Relaxed structures: MgCdS2

A uniaxial stress strained MgCdS2 along [11-20]. Positive strain is tensile. The atoms and the rest of the lattice relaxed, so that the only stress is the imposed one.

MgCdS2 (P3m1), -1% uniaxial strain along [11-20], relaxed in PBEsol (VASP):
{"group": "Cm", "cell": {"a": 7.093, "b": 4.035, "c": 6.595, "beta": 90.01}, "sites": [["Cd", "2a", 0.3333, 0, 0.9966], ["Mg", "2a", 0.4998, 0.5, 0.5035], ["S", "2a", 0.0023, 0, 0.1321], ["S", "2a", 0.3312, 0, 0.6137]]}

MgCdS2 (P3m1), -2% uniaxial strain along [11-20], relaxed in PBEsol (VASP):
{"group": "Cm", "cell": {"a": 7.125, "b": 3.995, "c": 6.611, "beta": 90.03}, "sites": [["Cd", "2a", 0.3332, 0, 0.996], ["Mg", "2a", 0.4997, 0.5, 0.503], ["S", "2a", 0.0046, 0, 0.1327], ["S", "2a", 0.3292, 0, 0.6143]]}

MgCdS2 (P3m1), -3% uniaxial strain along [11-20], relaxed in PBEsol (VASP):
{"group": "Cm", "cell": {"a": 7.156, "b": 3.954, "c": 6.628, "beta": 90.04}, "sites": [["Cd", "2a", 0.333, 0, 0.9953], ["Mg", "2a", 0.4997, 0.5, 0.5024], ["S", "2a", 0.0066, 0, 0.1333], ["S", "2a", 0.3273, 0, 0.6149]]}

MgCdS2 (P3m1), -3% uniaxial strain along [11-20], other dimensions held, relaxed in PBEsol (VASP):
{"group": "Cm", "cell": {"a": 7.06, "b": 3.954, "c": 6.578, "beta": 90.0}, "sites": [["Cd", "2a", 0.3334, 0, 0.995], ["Mg", "2a", 0.4996, 0.5, 0.5028], ["S", "2a", 0.005, 0, 0.1338], ["S", "2a", 0.3286, 0, 0.6144]]}
